Relaxed structures: Cs5AgO2Te

In Cs5AgO2Te, every Cs atom was replaced by K, Rb or Tl. Each began in the structure of Cs5AgO2Te, and the atoms and the lattice relaxed within its symmetry.

Cs5AgO2Te (P4/mmm), relaxed in GAM (VASP):
{"group": "P4/mmm", "cell": {"a": 6.153, "c": 10.183}, "sites": [["Ag", "1b", 0, 0, 0.5], ["Cs", "1a", 0, 0, 0], ["Cs", "4i", 0, 0.5, 0.2636], ["O", "2g", 0, 0, 0.2957], ["Te", "1c", 0.5, 0.5, 0]]}

Cs5AgO2Te (P4/mmm), relaxed in TPSS (VASP):
{"group": "P4/mmm", "cell": {"a": 6.017, "c": 9.988}, "sites": [["Ag", "1b", 0, 0, 0.5], ["Cs", "1a", 0, 0, 0], ["Cs", "4i", 0, 0.5, 0.264], ["O", "2g", 0, 0, 0.2963], ["Te", "1c", 0.5, 0.5, 0]]}

Cs5AgO2Te (P4/mmm), relaxed in PBE0 (VASP):
{"group": "P4/mmm", "cell": {"a": 5.974, "c": 9.974}, "sites": [["Ag", "1b", 0, 0, 0.5], ["Cs", "1a", 0, 0, 0], ["Cs", "4i", 0, 0.5, 0.2629], ["O", "2g", 0, 0, 0.2978], ["Te", "1c", 0.5, 0.5, 0]]}

K5AgO2Te (P4/mmm), relaxed in r2SCAN (VASP):
{"group": "P4/mmm", "cell": {"a": 5.374, "c": 9.333}, "sites": [["Ag", "1b", 0, 0, 0.5], ["K", "1a", 0, 0, 0], ["K", "4i", 0, 0.5, 0.2566], ["O", "2g", 0, 0, 0.2847], ["Te", "1c", 0.5, 0.5, 0]]}

K5AgO2Te (P4/mmm), relaxed in PBEsol (VASP):
{"group": "P4/mmm", "cell": {"a": 5.341, "c": 9.254}, "sites": [["Ag", "1b", 0, 0, 0.5], ["K", "1a", 0, 0, 0], ["K", "4i", 0, 0.5, 0.2565], ["O", "2g", 0, 0, 0.2844], ["Te", "1c", 0.5, 0.5, 0]]}

Rb5AgO2Te (P4/mmm), relaxed in r2SCAN (VASP):
{"group": "P4/mmm", "cell": {"a": 5.662, "c": 9.61}, "sites": [["Ag", "1b", 0, 0, 0.5], ["O", "2g", 0, 0, 0.2907], ["Rb", "1a", 0, 0, 0], ["Rb", "4i", 0, 0.5, 0.2604], ["Te", "1c", 0.5, 0.5, 0]]}

Rb5AgO2Te (P4/mmm), relaxed in PBEsol (VASP):
{"group": "P4/mmm", "cell": {"a": 5.614, "c": 9.498}, "sites": [["Ag", "1b", 0, 0, 0.5], ["O", "2g", 0, 0, 0.2898], ["Rb", "1a", 0, 0, 0], ["Rb", "4i", 0, 0.5, 0.2599], ["Te", "1c", 0.5, 0.5, 0]]}

Rb5AgO2Te (P4/mmm), relaxed in PBE0 (VASP):
{"group": "P4/mmm", "cell": {"a": 5.665, "c": 9.672}, "sites": [["Ag", "1b", 0, 0, 0.5], ["O", "2g", 0, 0, 0.2917], ["Rb", "1a", 0, 0, 0], ["Rb", "4i", 0, 0.5, 0.2585], ["Te", "1c", 0.5, 0.5, 0]]}

Tl5AgO2Te (P4/mmm), unstable to distortion according to a learned potential, relaxed in PBEsol (VASP):
{"group": "P4/mmm", "cell": {"a": 5.198, "c": 9.453}, "sites": [["Ag", "1b", 0, 0, 0.5], ["O", "2g", 0, 0, 0.2877], ["Te", "1c", 0.5, 0.5, 0], ["Tl", "1a", 0, 0, 0], ["Tl", "4i", 0, 0.5, 0.2459]]}

Tl5AgO2Te (P4/mmm), unstable to distortion according to a learned potential, relaxed in GAM (VASP):
{"group": "P4/mmm", "cell": {"a": 5.517, "c": 9.886}, "sites": [["Ag", "1b", 0, 0, 0.5], ["O", "2g", 0, 0, 0.2877], ["Te", "1c", 0.5, 0.5, 0], ["Tl", "1a", 0, 0, 0], ["Tl", "4i", 0, 0.5, 0.2534]]}

Tl5AgO2Te (P4/mmm), unstable to distortion according to a learned potential, relaxed in TPSS (VASP):
{"group": "P4/mmm", "cell": {"a": 5.288, "c": 9.625}, "sites": [["Ag", "1b", 0, 0, 0.5], ["O", "2g", 0, 0, 0.2872], ["Te", "1c", 0.5, 0.5, 0], ["Tl", "1a", 0, 0, 0], ["Tl", "4i", 0, 0.5, 0.2453]]}

Rb5AgO2Te (P4/mmm), held on the lattice of Cs5AgO2Te, relaxed in r2SCAN (VASP):
{"group": "P4/mmm", "cell": {"a": 5.983, "c": 9.924}, "sites": [["Ag", "1b", 0, 0, 0.5], ["O", "2g", 0, 0, 0.2945], ["Rb", "1a", 0, 0, 0], ["Rb", "4i", 0, 0.5, 0.2599], ["Te", "1c", 0.5, 0.5, 0]]}

Rb5AgO2Te (P4/mmm), held on the lattice of Cs5AgO2Te, relaxed in PBEsol (VASP):
{"group": "P4/mmm", "cell": {"a": 5.903, "c": 9.768}, "sites": [["Ag", "1b", 0, 0, 0.5], ["O", "2g", 0, 0, 0.2932], ["Rb", "1a", 0, 0, 0], ["Rb", "4i", 0, 0.5, 0.2596], ["Te", "1c", 0.5, 0.5, 0]]}
